Relaxed structures: NbMoS4

In a sheet of NbMoS4, every Nb atom was replaced by Hf or Ta. Each began in the structure of NbMoS4, and the atoms and the in-plane lattice relaxed within its symmetry.

A sheet of HfMoS4, relaxed in PBEsol (Quantum ESPRESSO):
6
Lattice="5.8096 0 0 0 3.2827 0 0 0 16.1327" pbc="T T F"
S 3.951 0 6.487
S 0.874 1.641 6.534
Mo 0.008 0 8.066
Hf 2.93 1.641 8.066
S 3.951 0 9.645
S 0.874 1.641 9.599
